Mg2Zn5S5Se2 (Cm)

Mg2Zn5S5Se2 was modelled from Mg2Cd5S5Se2 (Cm; itself made from CdS by substitution) by replacing Cd by Zn.

The geometry is from r2SCAN (VASP, 450 eV cutoff) under symmetry constraints. Single-point runs followed with the hybrid HSE06 (VASP). Values from PBEsol (VASP) follow a separate relaxation.

Computing times, on virtual CPUs of a shared Intel Xeon server
Method | k-points | One run
r2SCAN (VASP) | 6×6×2 | 5 min on 8 CPUs
PBEsol (VASP) | 6×6×2 | 3.3 min on 2 CPUs
HSE06 (VASP) | 4×4×1 | 5.8 min on 16 CPUs
One run is the wall time to compute the 14-atom cell from scratch, at fixed geometry with those k-points, plus any analysis of its bands, orbitals and charges, which differs between methods.

The formation energy's elemental references include the S8 molecule. Optical values are for the mean permittivity over polarisations, from direct transitions, broadened by 0.1 eV or more, and lack excitons, local fields and phonons. They have a k-mesh of their own (8×8×4), which can leave them a few per cent off. For HSE06 they come from the transitions of r2SCAN, all moved by the difference between the direct gaps, which can jump by a few tenths of an eV where that gap changes its k-point or its bands. The onset of absorption is not the band gap. In tests on known crystals, it was typically 23% too low in PBEsol and 8% too low in r2SCAN, but 9% too high with the hybrid HSE06. In tests on transparent crystals, the index at 589 nm was typically 11% too high in PBEsol and 6% too high in r2SCAN, and 3 or 4% off with the hybrid HSE06.

The crystal is monoclinic (Cm). Its primitive cell in extended XYZ format, in Å:
14
Lattice="6.4995 -1.9589 -0.014 6.4995 1.9589 -0.014 -1.2069 0 11.6962" pbc="T T T"
Mg 11.753 0 11.596
Mg 4.668 0 8.247
S 4.734 0 3.717
S 11.828 0 6.96
S 5.9 0 10.344
S 2.287 0 8.858
S 10.571 0 0.405
Se 1.202 0 2.14
Se 8.319 0 5.492
Zn 7.049 0 3.41
Zn 1.159 0 6.805
Zn 8.215 0 10.044
Zn 3.599 0 1.658
Zn 10.71 0 4.905

Band gap (eV): r2SCAN gives 2.55, HSE06 gives 3.12, PBEsol gives 1.90
Formation energy (eV/atom): r2SCAN gives −1.121, PBEsol gives −0.928
Volume per atom (Å³): r2SCAN gives 21.27, PBEsol gives 21.02
Onset of strong absorption (10 per μm), in eV: r2SCAN gives 3.94, HSE06 gives 4.32, PBEsol gives 3.33
Reflectance at 589 nm (%): r2SCAN gives 17.7, HSE06 gives 16.0, PBEsol gives 22.0
Refractive index at 589 nm: r2SCAN gives 2.45, HSE06 gives 2.33, PBEsol gives 2.76

In r2SCAN the gap is direct; the valence edge is mainly Se p and S p; the conduction edge is mainly Zn s and S s.

At 0 K, the machine-learned potential PET-OMat-S finds no imaginary vibration in a supercell of 56 atoms.